Relaxed structures: HfSiO4

Films of HfSiO4 with (010) faces were cut to different thicknesses. Each has the bulk's composition, and bare surfaces. Indices refer to the conventional cell of the ordered crystal (Cmmm). The in-plane lattice was held at the bulk's, and all atoms relaxed.

HfSiO4 (Cmmm), relaxed in r2SCAN (VASP):
{"group": "Cmmm", "cell": {"a": 6.309, "b": 6.5, "c": 2.949}, "sites": [["Hf", "2c", 0, 0.5, 0.5], ["O", "4g", 0.2214, 0.5, 0], ["O", "4j", 0, 0.1786, 0.5], ["Si", "2a", 0, 0, 0]]}

The (010) surface of HfSiO4 (Cmmm), 6.6 Å film, relaxed in r2SCAN (VASP):
12
Lattice="2.9488 0 0 0 6.3087 0 0 0 18.622" pbc="T T F"
O 1.474 3.154 6.392
Si 0 3.154 7.271
O 0 1.348 7.51
O 0 4.961 7.51
Hf 1.474 0 7.947
O 1.474 3.154 8.767
O 1.474 0 9.855
Hf 1.474 3.154 10.675
O 0 1.807 11.112
O 0 4.502 11.112
Si 0 0 11.351
O 1.474 0 12.23

The (010) surface of HfSiO4 (Cmmm), 6.6 Å film, relaxed in PBE (GPAW):
12
Lattice="2.9829 0 0 0 6.4052 0 0 0 18.622" pbc="T T F"
O 1.491 3.203 6.35
Si 0 3.203 7.254
O 0 1.361 7.481
O 0 5.044 7.481
Hf 1.491 0 7.928
O 1.491 3.203 8.753
O 1.491 0 9.869
Hf 1.491 3.203 10.694
O 0 1.842 11.141
O 0 4.563 11.141
Si 0 0 11.368
O 1.491 0 12.272

The (010) surface of HfSiO4 (Cmmm), 9.8 Å film, relaxed in r2SCAN (VASP):
18
Lattice="2.9488 0 0 0 6.3087 0 0 0 21.9032" pbc="T T F"
O 1.474 3.154 6.522
O 0 1.325 7.536
Si 0 3.154 7.456
O 0 4.983 7.536
Hf 1.474 0 7.841
O 1.474 3.154 8.875
O 1.474 0 9.802
Si 0 0 10.952
O 0 1.718 10.952
Hf 1.474 3.154 10.952
O 0 4.59 10.952
O 1.474 0 12.102
O 1.474 3.154 13.029
Hf 1.474 0 14.062
O 0 1.325 14.367
Si 0 3.154 14.447
O 0 4.983 14.367
O 1.474 3.154 15.381

The (010) surface of HfSiO4 (Cmmm), 9.8 Å film, relaxed in PBE (GPAW):
18
Lattice="2.9829 0 0 0 6.4052 0 0 0 21.9032" pbc="T T F"
O 1.491 3.203 6.458
Si 0 3.203 7.41
O 0 1.34 7.474
O 0 5.065 7.474
Hf 1.491 0 7.799
O 1.491 3.203 8.844
O 1.491 0 9.789
Si 0 0 10.952
O 0 1.747 10.952
Hf 1.491 3.203 10.952
O 0 4.658 10.952
O 1.491 0 12.114
O 1.491 3.203 13.059
Hf 1.491 0 14.104
O 0 1.34 14.429
O 0 5.065 14.429
Si 0 3.203 14.493
O 1.491 3.203 15.445

The (010) surface of HfSiO4 (Cmmm), 13.1 Å film, relaxed in r2SCAN (VASP):
24
Lattice="2.9488 0 0 0 6.3087 0 0 0 25.1844" pbc="T T F"
O 1.474 3.154 6.441
Si 0 3.154 7.349
O 0 1.331 7.52
O 0 4.978 7.52
Hf 1.474 0 7.91
O 1.474 3.154 8.799
O 1.474 0 9.851
Hf 1.474 3.154 10.782
O 0 1.749 10.979
O 0 4.56 10.979
Si 0 0 11.13
O 1.474 0 12.184
O 1.474 3.154 13
Si 0 3.154 14.054
O 0 1.405 14.205
O 0 4.904 14.205
Hf 1.474 0 14.402
O 1.474 3.154 15.333
O 1.474 0 16.386
Hf 1.474 3.154 17.275
O 0 1.824 17.664
O 0 4.485 17.664
Si 0 0 17.835
O 1.474 0 18.743

The (010) surface of HfSiO4 (Cmmm), 13.1 Å film, relaxed in PBE (GPAW):
24
Lattice="2.9829 0 0 0 6.4052 0 0 0 25.1844" pbc="T T F"
O 1.491 3.203 6.355
Si 0 3.203 7.286
O 0 1.345 7.444
O 0 5.06 7.444
Hf 1.491 0 7.847
O 1.491 3.203 8.744
O 1.491 0 9.819
Hf 1.491 3.203 10.759
O 0 1.779 10.955
O 0 4.626 10.955
Si 0 0 11.105
O 1.491 0 12.177
O 1.491 3.203 13.008
Si 0 3.203 14.079
O 0 1.423 14.229
O 0 4.982 14.229
Hf 1.491 0 14.426
O 1.491 3.203 15.366
O 1.491 0 16.44
Hf 1.491 3.203 17.338
O 0 1.857 17.74
O 0 4.548 17.74
Si 0 0 17.898
O 1.491 0 18.829

The (010) surface of HfSiO4 (Cmmm), 16.4 Å film, relaxed in r2SCAN (VASP):
30
Lattice="2.9488 0 0 0 6.3087 0 0 0 28.4656" pbc="T T F"
O 1.474 3.154 6.506
Si 0 3.154 7.424
O 0 1.33 7.55
O 0 4.979 7.55
Hf 1.474 0 7.899
O 1.474 3.154 8.865
O 1.474 0 9.844
Hf 1.474 3.154 10.883
O 0 1.737 10.987
O 0 4.572 10.987
Si 0 0 11.067
O 1.474 0 12.151
O 1.474 3.154 13.059
Hf 1.474 0 14.233
O 0 1.383 14.233
Si 0 3.154 14.233
O 0 4.926 14.233
O 1.474 3.154 15.406
O 1.474 0 16.315
Si 0 0 17.399
O 0 1.737 17.479
O 0 4.572 17.479
Hf 1.474 3.154 17.582
O 1.474 0 18.621
O 1.474 3.154 19.601
Hf 1.474 0 20.567
O 0 1.33 20.915
O 0 4.979 20.915
Si 0 3.154 21.042
O 1.474 3.154 21.96

The (010) surface of HfSiO4 (Cmmm), 16.4 Å film, relaxed in PBE (GPAW):
30
Lattice="2.9829 0 0 0 6.4052 0 0 0 28.4656" pbc="T T F"
O 1.491 3.203 6.397
Si 0 3.203 7.335
O 0 1.344 7.447
O 0 5.061 7.447
Hf 1.491 0 7.811
O 1.491 3.203 8.788
O 1.491 0 9.787
Hf 1.491 3.203 10.837
O 0 1.766 10.94
O 0 4.639 10.94
Si 0 0 11.02
O 1.491 0 12.12
O 1.491 3.203 13.045
Hf 1.491 0 14.233
O 0 1.401 14.233
Si 0 3.203 14.233
O 0 5.004 14.233
O 1.491 3.203 15.421
O 1.491 0 16.346
Si 0 0 17.445
O 0 1.766 17.525
O 0 4.639 17.525
Hf 1.491 3.203 17.629
O 1.491 0 18.679
O 1.491 3.203 19.677
Hf 1.491 0 20.654
O 0 1.344 21.018
O 0 5.061 21.018
Si 0 3.203 21.13
O 1.491 3.203 22.068
